Relaxed structures: Ba2SrMgS4

Superlattices of Ba2SrMgS4 and Ba2SrMgSe4 were built with (100) interfaces. Each has n planes of S and then n of Se, and n was varied. Indices refer to the conventional cell of the ordered crystal (P2/m). Each stands free: its atoms and lattice relaxed, so the two kinds of layer share one in-plane lattice. The two pure crystals are given unstrained, in the same structure.

Ba2SrMgS4 (P2/m), unstable to distortion according to a learned potential, relaxed in HSE06 (VASP):
{"group": "P2/m", "cell": {"a": 7.367, "b": 4.269, "c": 7.397, "beta": 109.38}, "sites": [["Ba", "1a", 0, 0, 0], ["Ba", "1e", 0.5, 0.5, 0], ["Mg", "1g", 0.5, 0, 0.5], ["S", "2m", 0.2568, 0, 0.7244], ["S", "2n", 0.2737, 0.5, 0.2827], ["Sr", "1f", 0, 0.5, 0.5]]}

Ba2SrMgS4 (P2/m), unstable to distortion according to a learned potential, relaxed in PBEsol (GPAW):
{"group": "P2/m", "cell": {"a": 7.325, "b": 4.24, "c": 7.344, "beta": 109.47}, "sites": [["Ba", "1a", 0, 0, 0], ["Ba", "1e", 0.5, 0.5, 0], ["Mg", "1g", 0.5, 0, 0.5], ["S", "2m", 0.2552, 0, 0.7244], ["S", "2n", 0.2741, 0.5, 0.2838], ["Sr", "1f", 0, 0.5, 0.5]]}

Ba2SrMgSe2S2 (Pm), 1 + 1 superlattice, unstable to distortion according to a learned potential, relaxed in PBEsol (GPAW):
{"group": "Pm", "cell": {"a": 7.475, "b": 4.32, "c": 7.476, "beta": 109.51}, "sites": [["Ba", "1a", 0.9972, 0, 0.9936], ["Ba", "1b", 0.0016, 0.5, 0.5073], ["Mg", "1a", 0.4978, 0, 0.5122], ["S", "1a", 0.2766, 0, 0.7433], ["S", "1b", 0.7178, 0.5, 0.7274], ["Se", "1a", 0.7257, 0, 0.2537], ["Se", "1b", 0.2853, 0.5, 0.2752], ["Sr", "1b", 0.498, 0.5, 0.9872]]}

Ba2SrMgSe2S2 (Pm), 1 + 1 superlattice, unstable to distortion according to a learned potential, relaxed in r2SCAN (VASP):
{"group": "Pm", "cell": {"a": 7.536, "b": 4.359, "c": 7.559, "beta": 109.41}, "sites": [["Ba", "1a", 0.0066, 0, 0.0031], ["Ba", "1b", 0.4926, 0.5, 0.9987], ["Mg", "1a", 0.488, 0, 0.5046], ["S", "1a", 0.2585, 0, 0.7219], ["S", "1b", 0.2722, 0.5, 0.2817], ["Se", "1a", 0.7456, 0, 0.2734], ["Se", "1b", 0.7247, 0.5, 0.7154], ["Sr", "1b", 0.0118, 0.5, 0.5013]]}

Ba2SrMgSe2S2 (P2/m), 2 + 2 superlattice, unstable to distortion according to a learned potential, relaxed in PBEsol (GPAW):
{"group": "P2/m", "cell": {"a": 7.476, "b": 4.321, "c": 14.305, "beta": 100.01}, "sites": [["Ba", "1b", 0, 0.5, 0], ["Ba", "1h", 0.5, 0.5, 0.5], ["Ba", "2m", 0.2477, 0, 0.2429], ["Mg", "1c", 0, 0, 0.5], ["Mg", "1d", 0.5, 0, 0], ["S", "2m", 0.1565, 0, 0.8829], ["S", "2n", 0.3932, 0.5, 0.1096], ["Se", "2m", 0.3504, 0, 0.6276], ["Se", "2n", 0.0998, 0.5, 0.3835], ["Sr", "2n", 0.2567, 0.5, 0.7612]]}

Ba2SrMgSe2S2 (P2/m), 2 + 2 superlattice, unstable to distortion according to a learned potential, relaxed in r2SCAN (VASP):
{"group": "P2/m", "cell": {"a": 7.559, "b": 4.36, "c": 14.439, "beta": 100.21}, "sites": [["Ba", "1b", 0, 0.5, 0], ["Ba", "1h", 0.5, 0.5, 0.5], ["Ba", "2m", 0.2476, 0, 0.243], ["Mg", "1c", 0, 0, 0.5], ["Mg", "1d", 0.5, 0, 0], ["S", "2m", 0.1584, 0, 0.8837], ["S", "2n", 0.3927, 0.5, 0.1099], ["Se", "2m", 0.3502, 0, 0.6271], ["Se", "2n", 0.1004, 0.5, 0.3836], ["Sr", "2n", 0.2567, 0.5, 0.7608]]}

Ba2SrMgSe2S2 (Pm), 3 + 3 superlattice, unstable to distortion according to a learned potential, relaxed in HSE06 (VASP):
{"group": "Pm", "cell": {"a": 7.535, "b": 4.353, "c": 21.28, "beta": 90.05}, "sites": [["Ba", "1a", 0.0015, 0, 0.0075], ["Ba", "1a", 0.3314, 0, 0.3305], ["Ba", "1a", 0.6664, 0, 0.664], ["Ba", "1b", 0.1676, 0.5, 0.1695], ["Ba", "1b", 0.4959, 0.5, 0.4918], ["Ba", "1b", 0.835, 0.5, 0.8363], ["Mg", "1a", 0.3367, 0, 0.8367], ["Mg", "1a", 0.6696, 0, 0.17], ["Mg", "1a", 0.9843, 0, 0.4894], ["S", "1a", 0.3647, 0, 0.0923], ["S", "1a", 0.6942, 0, 0.4136], ["S", "1a", 0.9696, 0, 0.2467], ["S", "1b", 0.1403, 0.5, 0.4172], ["S", "1b", 0.5226, 0.5, 0.2435], ["S", "1b", 0.8126, 0.5, 0.0963], ["Se", "1a", 0.0256, 0, 0.7514], ["Se", "1a", 0.3087, 0, 0.5765], ["Se", "1a", 0.6431, 0, 0.9211], ["Se", "1b", 0.1956, 0.5, 0.914], ["Se", "1b", 0.4745, 0.5, 0.7593], ["Se", "1b", 0.8577, 0.5, 0.5681], ["Sr", "1b", 0.1664, 0.5, 0.6637], ["Sr", "1b", 0.5046, 0.5, 0.0104], ["Sr", "1b", 0.8317, 0.5, 0.33]]}

Ba2SrMgSe2S2 (Pm), 3 + 3 superlattice, unstable to distortion according to a learned potential, relaxed in PBEsol (GPAW):
{"group": "Pm", "cell": {"a": 7.475, "b": 4.322, "c": 21.13, "beta": 90.04}, "sites": [["Ba", "1a", 0.001, 0, 0.9923], ["Ba", "1a", 0.3322, 0, 0.6695], ["Ba", "1a", 0.6661, 0, 0.3361], ["Ba", "1b", 0.1673, 0.5, 0.8304], ["Ba", "1b", 0.4975, 0.5, 0.5084], ["Ba", "1b", 0.8342, 0.5, 0.1636], ["Mg", "1a", 0.3353, 0, 0.1634], ["Mg", "1a", 0.6687, 0, 0.83], ["Mg", "1a", 0.9895, 0, 0.5105], ["S", "1a", 0.3634, 0, 0.9082], ["S", "1a", 0.6938, 0, 0.5872], ["S", "1a", 0.9712, 0, 0.7525], ["S", "1b", 0.1399, 0.5, 0.5824], ["S", "1b", 0.5241, 0.5, 0.7568], ["S", "1b", 0.8111, 0.5, 0.9034], ["Se", "1a", 0.0256, 0, 0.2488], ["Se", "1a", 0.3072, 0, 0.4238], ["Se", "1a", 0.6422, 0, 0.0785], ["Se", "1b", 0.1957, 0.5, 0.0859], ["Se", "1b", 0.4734, 0.5, 0.241], ["Se", "1b", 0.8584, 0.5, 0.4315], ["Sr", "1b", 0.1661, 0.5, 0.3364], ["Sr", "1b", 0.504, 0.5, 0.9894], ["Sr", "1b", 0.8323, 0.5, 0.6699]]}

Ba2SrMgSe2S2 (Pm), 3 + 3 superlattice, unstable to distortion according to a learned potential, relaxed in r2SCAN (VASP):
{"group": "Pm", "cell": {"a": 7.56, "b": 4.36, "c": 21.319, "beta": 90.11}, "sites": [["Ba", "1a", 0.0014, 0, 0.0077], ["Ba", "1a", 0.3316, 0, 0.3305], ["Ba", "1a", 0.6665, 0, 0.664], ["Ba", "1b", 0.1676, 0.5, 0.1695], ["Ba", "1b", 0.4962, 0.5, 0.4918], ["Ba", "1b", 0.8349, 0.5, 0.8363], ["Mg", "1a", 0.3365, 0, 0.8366], ["Mg", "1a", 0.6694, 0, 0.1699], ["Mg", "1a", 0.9849, 0, 0.4893], ["S", "1a", 0.3651, 0, 0.0922], ["S", "1a", 0.6949, 0, 0.4135], ["S", "1a", 0.9693, 0, 0.2468], ["S", "1b", 0.1397, 0.5, 0.4174], ["S", "1b", 0.5232, 0.5, 0.2434], ["S", "1b", 0.8116, 0.5, 0.0965], ["Se", "1a", 0.026, 0, 0.7514], ["Se", "1a", 0.3085, 0, 0.5765], ["Se", "1a", 0.6427, 0, 0.9212], ["Se", "1b", 0.1955, 0.5, 0.9141], ["Se", "1b", 0.4741, 0.5, 0.7593], ["Se", "1b", 0.8579, 0.5, 0.5682], ["Sr", "1b", 0.1665, 0.5, 0.6636], ["Sr", "1b", 0.5043, 0.5, 0.0103], ["Sr", "1b", 0.8318, 0.5, 0.33]]}

Ba2SrMgSe4 (P2/m), relaxed in PBEsol (GPAW):
{"group": "P2/m", "cell": {"a": 7.618, "b": 4.4, "c": 7.619, "beta": 109.57}, "sites": [["Ba", "1a", 0, 0, 0], ["Ba", "1f", 0, 0.5, 0.5], ["Mg", "1g", 0.5, 0, 0.5], ["Se", "2m", 0.2742, 0, 0.7454], ["Se", "2n", 0.2839, 0.5, 0.2744], ["Sr", "1e", 0.5, 0.5, 0]]}

Ba2SrMgSe4 (P2/m), relaxed in r2SCAN (VASP):
{"group": "P2/m", "cell": {"a": 7.684, "b": 4.439, "c": 7.705, "beta": 109.46}, "sites": [["Ba", "1a", 0, 0, 0], ["Ba", "1e", 0.5, 0.5, 0], ["Mg", "1g", 0.5, 0, 0.5], ["Se", "2m", 0.2555, 0, 0.7257], ["Se", "2n", 0.2744, 0.5, 0.2834], ["Sr", "1f", 0, 0.5, 0.5]]}
